Relaxed structures: YbNi4Cd

In YbNi4Cd, one Ni atom in 16 was replaced by Cu or Zn. All runs used one cell of 24 atoms, in which the atoms and the lattice relaxed.

Cu substituting for Ni in YbNi4Cd (F-43m), 1 in 16, spin-polarized, relaxed in PBEsol:
{"group": "R3m", "cell": {"a": 9.765, "c": 11.951}, "sites": [["Cd", "3a", 0, 0, 0.2495], ["Cd", "9b", 0.1674, 0.3348, 0.5833], ["Cu", "3a", 0, 0, 0.6245], ["Ni", "9b", 0.0839, 0.1678, 0.7935], ["Ni", "9b", 0.1662, 0.0831, 0.4569], ["Ni", "9b", 0.1667, 0.3334, 0.9577], ["Ni", "18c", 0.0837, 0.4163, 0.7918], ["Yb", "3a", 0, 0, 0.0007], ["Yb", "9b", 0.0009, 0.5004, 0]]}
